Computed properties of Ir2N (Fm-3m)

Ir2N was built from Ir2P (Fm-3m) by replacing P by N.

The geometry is from PBEsol (VASP, 520 eV cutoff) under symmetry constraints. Values from the machine-learned potential MACE-MPA-0 follow a separate relaxation.

Computing times, on virtual CPUs of a shared server
Method | k-points | One run
PBEsol (VASP) | 11×11×11 | 21 s on 1 CPU
r2SCAN (VASP) | 11×11×11 | 52 s on 1 CPU
MACE-MPA-0 | n/a | under 1 s on 1 CPU
One run is the wall time to compute the 3-atom cell from scratch, at fixed geometry with those k-points, plus any analysis of its bands, orbitals and charges, which differs between methods.

A machine-learned potential finds that this structure, once disturbed, distorts and gains at least 863 meV per atom. PBEsol: This metal's shear constants change too much with the k-mesh or smearing to give. The plasma energy is the unscreened one, from the bands' slopes on the Fermi surface, which was sampled on a fine grid of its own, and not on the k-mesh. It is not the plasmon's energy, which is shifted by transitions between bands. Among metals that have been measured, Drude fits to optical data mostly come within 10% of such values for simple and noble metals. They are up to about 40% lower for transition metals and their compounds, and lower still for strongly correlated ones. Spin-orbit coupling can matter with Ir: in tests on metals with 5d elements, it lowered the plasma energy by 5% typically and 17% at most. The product ρλ of resistivity and mean free path follows from the Fermi surface alone, which was sampled on a fine grid of its own, and not on the k-mesh. It assumes one mean free path λ for all electrons, and gives neither ρ nor λ by itself. The smaller it is, the less resistivity a thin film's or wire's surfaces add. As a guide to real films it is rough: among metals that have been measured, fits to resistivity against thickness match it for some, and are larger for most, at times tenfold. Spin-orbit coupling can matter with Ir: in tests on W and Pt, it raised ρλ by 10 to 25%.

{"space_group": "Fm-3m (No. 225)", "abc_angstrom": [5.311, 5.311, 5.311], "angles": [90, 90, 90], "sites": [["N", "4a", 0, 0, 0], ["Ir", "8c", 0.25, 0.25, 0.25]]}

Property | PBEsol | MACE-MPA-0
Formation energy (eV/atom) | 1.398 | 1.343
Volume per atom (Å³) | 12.49 | 11.99
Drude plasma energy (mean over directions), in eV | 7.03 | n/a
Resistivity times mean free path, ρλ (mean over directions), in 10⁻¹⁶ Ω m² | 6.65 | n/a

It has no band gap in PBEsol, and the states at the Fermi level are mainly Ir d.

At 0 K, PBEsol finds it unstable against strain. In PBEsol it is unstable against its elements.